Relaxed structures: SrCu2O3

In SrCu2O3, one Sr atom in 6 was replaced by Ti, Hf or Ta. All runs used one cell of 36 atoms, in which the atoms and the lattice relaxed.

Ti substituting for Sr in SrCu2O3 (Cmmm), 1 in 6, spin-polarized, relaxed in PBEsol (doubtful):
36
Lattice="-3.9996 0.0024 7.0253 6.0637 -5.4339 0.0357 6.0535 5.4231 0.0337" pbc="T T T"
Ti -0.023 -0.008 0.099
Sr 4.194 -0.014 0.053
Sr 7.992 0.003 0.077
O 1.796 -0.007 0.853
O 10.34 -0.008 1.006
Cu 2.026 -1.78 1.531
Cu 2.021 1.772 1.526
Cu 4.059 -3.68 1.646
Cu 4.049 3.673 1.644
O 6.077 -3.75 1.716
O 6.069 3.739 1.71
Cu 6.065 -1.853 1.82
O 4.017 -1.817 1.838
O 6.045 -0.005 1.825
O 4.009 1.807 1.828
Cu 6.06 1.842 1.819
O 8.108 -1.817 1.915
O 8.109 1.801 1.918
Sr 0.24 -0.005 3.571
Sr 4.031 0.005 3.617
Sr 7.929 -0.008 3.705
O -1.899 -0.011 4.485
O 5.841 0.007 5.082
Cu 4.126 -3.783 5.312
O 2.122 0.003 5.303
Cu 4.115 3.742 5.267
O 0.201 -1.832 5.39
O 0.152 1.833 5.398
O 3.982 -1.958 5.531
Cu 2.093 -1.944 5.516
Cu 6.016 -1.767 5.535
Cu 6.02 1.779 5.509
Cu 2.058 1.941 5.517
O 3.945 1.94 5.515
O 2.098 -4.035 5.886
O 1.989 4.008 5.887

Hf substituting for Sr in SrCu2O3 (Cmmm), 1 in 6, relaxed in r2SCAN:
{"group": "C2/m", "cell": {"a": 11.867, "b": 11.371, "c": 7.871, "beta": 120.14}, "sites": [["Cu", "8j", 0.0808, 0.3316, 0.2427], ["Cu", "8j", 0.0906, 0.1668, 0.7709], ["Cu", "8j", 0.2424, 0.1667, 0.2267], ["Hf", "2a", 0, 0, 0], ["O", "4i", 0.0801, 0, 0.79], ["O", "4i", 0.0885, 0.5, 0.2639], ["O", "4i", 0.2169, 0, 0.2025], ["O", "8j", 0.0686, 0.1582, 0.2063], ["O", "8j", 0.0841, 0.3331, 0.7544], ["O", "8j", 0.2482, 0.1676, 0.7422], ["Sr", "2d", 0, 0.5, 0.5], ["Sr", "4i", 0.1643, 0.5, 0.0032], ["Sr", "4i", 0.1661, 0, 0.4943]]}

Hf substituting for Sr in SrCu2O3 (Cmmm), 1 in 6, relaxed in PBEsol:
{"group": "C2/m", "cell": {"a": 11.836, "b": 11.31, "c": 7.838, "beta": 120.2}, "sites": [["Cu", "8j", 0.0802, 0.3318, 0.2405], ["Cu", "8j", 0.0912, 0.1667, 0.7725], ["Cu", "8j", 0.2423, 0.1667, 0.2254], ["Hf", "2a", 0, 0, 0], ["O", "4i", 0.0787, 0, 0.7903], ["O", "4i", 0.0884, 0.5, 0.2637], ["O", "4i", 0.2167, 0, 0.2045], ["O", "8j", 0.0691, 0.1586, 0.2072], ["O", "8j", 0.084, 0.3334, 0.7545], ["O", "8j", 0.2482, 0.1671, 0.743], ["Sr", "2d", 0, 0.5, 0.5], ["Sr", "4i", 0.1646, 0.5, 0.0032], ["Sr", "4i", 0.1665, 0, 0.4937]]}

Ta substituting for Sr in SrCu2O3 (Cmmm), 1 in 6, relaxed in r2SCAN:
{"group": "C2/m", "cell": {"a": 11.863, "b": 11.386, "c": 7.844, "beta": 120.39}, "sites": [["Cu", "8j", 0.0814, 0.3298, 0.2448], ["Cu", "8j", 0.0935, 0.1672, 0.7759], ["Cu", "8j", 0.241, 0.1673, 0.2196], ["O", "4i", 0.0831, 0, 0.7974], ["O", "4i", 0.0891, 0.5, 0.266], ["O", "4i", 0.2123, 0, 0.19], ["O", "8j", 0.0645, 0.1482, 0.1956], ["O", "8j", 0.0823, 0.3335, 0.7552], ["O", "8j", 0.2491, 0.1677, 0.7383], ["Sr", "2d", 0, 0.5, 0.5], ["Sr", "4i", 0.1617, 0.5, 0.0044], ["Sr", "4i", 0.166, 0, 0.4925], ["Ta", "2a", 0, 0, 0]]}

Ta substituting for Sr in SrCu2O3 (Cmmm), 1 in 6, relaxed in PBEsol:
{"group": "C2/m", "cell": {"a": 11.823, "b": 11.325, "c": 7.81, "beta": 120.45}, "sites": [["Cu", "8j", 0.0809, 0.3298, 0.2423], ["Cu", "8j", 0.0943, 0.1672, 0.7788], ["Cu", "8j", 0.2411, 0.1675, 0.2185], ["O", "4i", 0.0818, 0, 0.7995], ["O", "4i", 0.0888, 0.5, 0.2651], ["O", "4i", 0.213, 0, 0.1937], ["O", "8j", 0.0655, 0.1491, 0.1968], ["O", "8j", 0.082, 0.3337, 0.7549], ["O", "8j", 0.2488, 0.1669, 0.7387], ["Sr", "2d", 0, 0.5, 0.5], ["Sr", "4i", 0.1619, 0.5, 0.0043], ["Sr", "4i", 0.1666, 0, 0.4914], ["Ta", "2a", 0, 0, 0]]}
